Relaxed structures: GeSi3O8

In GeSi3O8, one Si atom in 6 (site 2 of 2) was replaced by B or Ga. All runs used one cell of 24 atoms, in which the atoms and the lattice relaxed.

GeSi3O8 (P-4), relaxed in PBE (VASP):
{"group": "P-4", "cell": {"a": 5.019, "c": 7.48}, "sites": [["Ge", "1d", 0.5, 0.5, 0.5], ["O", "4h", 0.1029, 0.2508, 0.8794], ["O", "4h", 0.2413, 0.6186, 0.6347], ["Si", "1a", 0, 0, 0], ["Si", "2g", 0, 0.5, 0.7576]]}

B substituting for Si (site 2 of 2) in GeSi3O8 (P-4), 1 in 6, spin-polarized, relaxed in PBE (VASP):
24
Lattice="-4.902 4.9118 0 -4.8849 -4.8946 0 4.8935 -0.0086 7.4406" pbc="T T T"
Si -4.896 -4.777 0.054
Si -4.882 -0.109 0.054
O -4.356 1.19 0.911
O -5.439 3.731 0.911
O -4.359 -3.546 0.964
O -5.419 -1.34 0.964
B -4.889 -2.443 1.707
Si -4.898 2.46 1.778
O -3.943 -1.882 2.743
O -6.137 1.856 2.667
O -0.951 1.891 2.743
O -3.659 3.065 2.667
Ge -2.544 -2.507 3.682
Ge -2.35 2.515 3.682
O -1.919 -1.213 4.669
O 1.734 1.126 4.719
O -2.975 1.221 4.669
O -1.742 3.777 4.719
Si -2.447 0.004 5.62
Si 2.447 -0.004 5.665
O -3.701 -0.44 6.548
O -1.192 0.448 6.548
O 1.265 -0.644 6.582
O 3.628 0.635 6.582

Ga substituting for Si (site 2 of 2) in GeSi3O8 (P-4), 1 in 6, spin-polarized, relaxed in PBE (VASP):
24
Lattice="-4.9508 5.1385 0 -4.9137 -5.1026 0 4.9322 -0.0179 7.6871" pbc="T T T"
O -4.217 -3.943 0.807
O -5.629 -1.142 0.807
O -4.495 1.316 0.915
O -5.388 3.841 0.915
Ga -4.923 -2.542 1.678
Si -4.941 2.578 1.838
O -1.246 -3.059 2.764
O -3.686 3.077 2.764
O -3.873 -1.877 3.104
O -1.06 1.895 3.104
Ge -2.432 -2.524 3.933
Ge -2.5 2.542 3.933
O -2.936 -3.855 4.934
O -1.788 -1.176 4.855
O -3.145 1.193 4.855
O -1.997 3.873 4.934
Si -2.466 0.009 5.772
Si 2.466 -0.009 5.856
O -3.674 -0.631 6.659
O -1.259 0.649 6.659
O 1.2 -0.446 6.776
O 3.732 0.428 6.776
Si -4.848 -0.054 7.649
Si -0.084 0.072 7.649
